Relaxed structures: CuAl2Ru2

In CuAl2Ru2, a fraction x of the Cu atoms was replaced by Ni. Every composition used one cell of 10 atoms with 2 of these sites, and the atoms and the lattice relaxed.

CuAl2Ru2 (P4/m), relaxed in r2SCAN (VASP):
{"group": "P4/m", "cell": {"a": 6.563, "c": 3.055}, "sites": [["Al", "4k", 0.103, 0.3194, 0.5], ["Cu", "1a", 0, 0, 0], ["Cu", "1d", 0.5, 0.5, 0.5], ["Ru", "4j", 0.2003, 0.6182, 0]]}

CuAl2Ru2 (P4/m), relaxed in PBEsol (VASP):
{"group": "P4/m", "cell": {"a": 6.549, "c": 3.043}, "sites": [["Al", "4k", 0.1032, 0.3181, 0.5], ["Cu", "1a", 0, 0, 0], ["Cu", "1d", 0.5, 0.5, 0.5], ["Ru", "4j", 0.2009, 0.6166, 0]]}

CuAl2Ru2 (P4/m), relaxed in MS-PBEl (VASP):
{"group": "P4/m", "cell": {"a": 6.57, "c": 3.055}, "sites": [["Al", "4k", 0.1033, 0.3177, 0.5], ["Cu", "1a", 0, 0, 0], ["Cu", "1d", 0.5, 0.5, 0.5], ["Ru", "4j", 0.201, 0.6159, 0]]}

CuNiAl4Ru4 (P4/m), relaxed in PBEsol (VASP):
{"group": "P4/m", "cell": {"a": 6.553, "c": 2.979}, "sites": [["Al", "4k", 0.1008, 0.3004, 0.5], ["Cu", "1d", 0.5, 0.5, 0.5], ["Ni", "1a", 0, 0, 0], ["Ru", "4j", 0.2008, 0.6033, 0]]}

CuNiAl4Ru4 (P4/m), relaxed in MS-PBEl (VASP):
{"group": "P4/m", "cell": {"a": 6.571, "c": 2.993}, "sites": [["Al", "4k", 0.1007, 0.3015, 0.5], ["Cu", "1d", 0.5, 0.5, 0.5], ["Ni", "1a", 0, 0, 0], ["Ru", "4j", 0.2015, 0.6042, 0]]}

NiAl2Ru2 (P4/m), relaxed in PBEsol (VASP):
{"group": "P4/m", "cell": {"a": 6.533, "c": 2.971}, "sites": [["Al", "4k", 0.1017, 0.3004, 0.5], ["Ni", "1a", 0, 0, 0], ["Ni", "1d", 0.5, 0.5, 0.5], ["Ru", "4j", 0.2038, 0.6015, 0]]}

NiAl2Ru2 (P4/m), relaxed in MS-PBEl (VASP):
{"group": "P4/m", "cell": {"a": 6.555, "c": 2.983}, "sites": [["Al", "4k", 0.1015, 0.3016, 0.5], ["Ni", "1a", 0, 0, 0], ["Ni", "1d", 0.5, 0.5, 0.5], ["Ru", "4j", 0.2047, 0.6026, 0]]}
